Relaxed structures: ZrSiS

In ZrSiS, a fraction x of the Zr atoms was replaced by Hf. Every composition used one cell of 12 atoms with 4 of these sites, and the atoms and the lattice relaxed.

ZrSiS (P4/nmm), relaxed in PBEsol (VASP):
{"group": "P4/nmm", "origin": 2, "cell": {"a": 3.512, "c": 8.075}, "sites": [["S", "2c", 0.25, 0.25, 0.3801], ["Si", "2a", 0.25, 0.75, 0], ["Zr", "2c", 0.25, 0.25, 0.7301]]}

HfZr3Si4S4 (I4mm), relaxed in PBEsol (VASP):
{"group": "I4mm", "cell": {"a": 4.959, "c": 16.094}, "sites": [["Hf", "2a", 0, 0, 0.6151], ["S", "2a", 0, 0, 0.4413], ["S", "2a", 0, 0, 0.9401], ["S", "4b", 0, 0.5, 0.0602], ["Si", "8c", 0.2497, 0.2497, 0.7496], ["Zr", "2a", 0, 0, 0.1151], ["Zr", "4b", 0, 0.5, 0.3849]]}

HfZrSi2S2 (Imma), relaxed in PBEsol (VASP):
{"group": "Imma", "cell": {"a": 4.949, "b": 4.949, "c": 16.052}, "sites": [["Hf", "4e", 0, 0.25, 0.8848], ["S", "4e", 0, 0.25, 0.0591], ["S", "4e", 0, 0.25, 0.5602], ["Si", "8g", 0.25, 0.0005, 0.75], ["Zr", "4e", 0, 0.25, 0.3848]]}

HfZrSi2S2 (Imma), relaxed in r2SCAN (VASP):
{"group": "Imma", "cell": {"a": 4.99, "b": 4.99, "c": 16.225}, "sites": [["Hf", "4e", 0, 0.25, 0.6164], ["S", "4e", 0, 0.25, 0.4397], ["S", "4e", 0, 0.25, 0.9386], ["Si", "8g", 0.25, 0.0007, 0.75], ["Zr", "4e", 0, 0.25, 0.1163]]}

Hf3ZrSi4S4 (I4mm), relaxed in PBEsol (VASP):
{"group": "I4mm", "cell": {"a": 4.94, "c": 16.003}, "sites": [["Hf", "2a", 0, 0, 0.8847], ["Hf", "4b", 0, 0.5, 0.1153], ["S", "2a", 0, 0, 0.0594], ["S", "2a", 0, 0, 0.5605], ["S", "4b", 0, 0.5, 0.441], ["Si", "8c", 0.2497, 0.2497, 0.7496], ["Zr", "2a", 0, 0, 0.3847]]}

HfSiS (P4/nmm), relaxed in PBEsol (VASP) (doubtful):
{"group": "P4/nmm", "origin": 2, "cell": {"a": 3.487, "c": 7.974}, "sites": [["Hf", "2c", 0.25, 0.25, 0.7308], ["S", "2c", 0.25, 0.25, 0.3814], ["Si", "2a", 0.25, 0.75, 0]]}

HfSiS (P4/nmm), relaxed in r2SCAN (VASP):
{"group": "P4/nmm", "origin": 2, "cell": {"a": 3.514, "c": 8.046}, "sites": [["Hf", "2c", 0.25, 0.25, 0.733], ["S", "2c", 0.25, 0.25, 0.379], ["Si", "2a", 0.25, 0.75, 0]]}
